Relaxed structures: Zn2SeTe

The crystal structure of Zn2SeTe was changed from P3m1 to R3m, I-42d or P-4m2. The composition was held, and the atoms and the lattice relaxed within each structure's symmetry.

Zn2SeTe (P3m1), relaxed in PBEsol+D3 (GPAW):
{"group": "P3m1", "cell": {"a": 4.086, "c": 6.715}, "sites": [["Se", "1b", "1/3", "2/3", 0.109], ["Te", "1a", 0, 0, 0.6139], ["Zn", "1a", 0, 0, 0.001], ["Zn", "1b", "1/3", "2/3", 0.4686]]}

Zn2SeTe (R3m), relaxed in r2SCAN (VASP):
{"group": "R3m", "cell": {"a": 4.169, "c": 20.406}, "sites": [["Se", "3a", 0, 0, 0.8796], ["Te", "3a", 0, 0, 0.3805], ["Zn", "3a", 0, 0, 0.51], ["Zn", "3a", 0, 0, 0.9997]]}

Zn2SeTe (R3m), relaxed in PBEsol+D3 (GPAW):
{"group": "R3m", "cell": {"a": 4.096, "c": 20.056}, "sites": [["Se", "3a", 0, 0, 0.1207], ["Te", "3a", 0, 0, 0.6193], ["Zn", "3a", 0, 0, 0.0005], ["Zn", "3a", 0, 0, 0.4898]]}

Zn2SeTe (I-42d), relaxed in PBEsol+D3 (GPAW):
{"group": "I-42d", "cell": {"a": 5.787, "c": 11.556}, "sites": [["Se", "4b", 0, 0, 0.5], ["Te", "4a", 0, 0, 0], ["Zn", "8d", 0.226, 0.75, 0.625]]}

Zn2SeTe (I-42d), relaxed in mBEEF (VASP):
{"group": "I-42d", "cell": {"a": 5.938, "c": 11.872}, "sites": [["Se", "4b", 0, 0, 0.5], ["Te", "4a", 0, 0, 0], ["Zn", "8d", 0.23, 0.75, 0.625]]}

Zn2SeTe (P-4m2), relaxed in PBEsol+D3 (GPAW):
{"group": "P-4m2", "cell": {"a": 4.102, "c": 5.764}, "sites": [["Se", "1c", 0.5, 0.5, 0.5], ["Te", "1a", 0, 0, 0], ["Zn", "2g", 0, 0.5, 0.2686]]}

Zn2SeTe (P-4m2), relaxed in mBEEF (VASP):
{"group": "P-4m2", "cell": {"a": 4.18, "c": 5.978}, "sites": [["Se", "1c", 0.5, 0.5, 0.5], ["Te", "1a", 0, 0, 0], ["Zn", "2g", 0, 0.5, 0.2675]]}
